Relaxed structures: SiGe

In SiGe, one Ge atom in 20 (site 3 of 5) was replaced by As or Bi. All runs used one cell of 40 atoms, in which the atoms and the lattice relaxed.

SiGe (R3m), relaxed in PBEsol (GPAW):
{"group": "R3m", "cell": {"a": 3.932, "c": 48.066}, "sites": [["Ge", "3a", 0, 0, 0.0509], ["Ge", "3a", 0, 0, 0.2998], ["Ge", "3a", 0, 0, 0.4999], ["Ge", "3a", 0, 0, 0.6997], ["Ge", "3a", 0, 0, 0.8998], ["Si", "3a", 0, 0, 0.1009], ["Si", "3a", 0, 0, 0.2498], ["Si", "3a", 0, 0, 0.4496], ["Si", "3a", 0, 0, 0.6498], ["Si", "3a", 0, 0, 0.8498]]}

As substituting for Ge (site 3 of 5) in SiGe (R3m), 1 in 20, relaxed in PBEsol (GPAW):
{"group": "R3m", "cell": {"a": 7.874, "c": 47.833}, "sites": [["As", "3a", 0, 0, 0.9999], ["Ge", "3a", 0, 0, 0.2006], ["Ge", "3a", 0, 0, 0.4493], ["Ge", "3a", 0, 0, 0.5999], ["Ge", "3a", 0, 0, 0.7995], ["Ge", "9b", 0.0003, 0.5002, 0.8003], ["Ge", "9b", 0.0017, 0.5009, 0.6002], ["Ge", "9b", 0.167, 0.334, 0.5333], ["Ge", "9b", 0.1675, 0.3351, 0.7822], ["Ge", "9b", 0.1684, 0.3368, 0.334], ["Si", "3a", 0, 0, 0.0506], ["Si", "3a", 0, 0, 0.251], ["Si", "3a", 0, 0, 0.3991], ["Si", "3a", 0, 0, 0.65], ["Si", "3a", 0, 0, 0.8497], ["Si", "9b", 0.0001, 0.5001, 0.2502], ["Si", "9b", 0.0002, 0.5001, 0.3985], ["Si", "9b", 0.0006, 0.5003, 0.8504], ["Si", "9b", 0.0011, 0.5005, 0.0508], ["Si", "9b", 0.1697, 0.3395, 0.9837]]}

Bi substituting for Ge (site 3 of 5) in SiGe (R3m), 1 in 20, relaxed in PBEsol (GPAW):
{"group": "R3m", "cell": {"a": 7.907, "c": 48.237}, "sites": [["Bi", "3a", 0, 0, 0], ["Ge", "3a", 0, 0, 0.1987], ["Ge", "3a", 0, 0, 0.4488], ["Ge", "3a", 0, 0, 0.6001], ["Ge", "3a", 0, 0, 0.8014], ["Ge", "9b", 0.0009, 0.5005, 0.2001], ["Ge", "9b", 0.0022, 0.5011, 0.4499], ["Ge", "9b", 0.1673, 0.3347, 0.1334], ["Ge", "9b", 0.1682, 0.3365, 0.9322], ["Ge", "9b", 0.1684, 0.3369, 0.3341], ["Si", "3a", 0, 0, 0.0554], ["Si", "3a", 0, 0, 0.2484], ["Si", "3a", 0, 0, 0.399], ["Si", "3a", 0, 0, 0.65], ["Si", "3a", 0, 0, 0.851], ["Si", "9b", 0.0005, 0.5003, 0.0508], ["Si", "9b", 0.0012, 0.5006, 0.2501], ["Si", "9b", 0.0045, 0.5023, 0.4], ["Si", "9b", 0.1674, 0.3347, 0.1832], ["Si", "9b", 0.1815, 0.363, 0.9818]]}
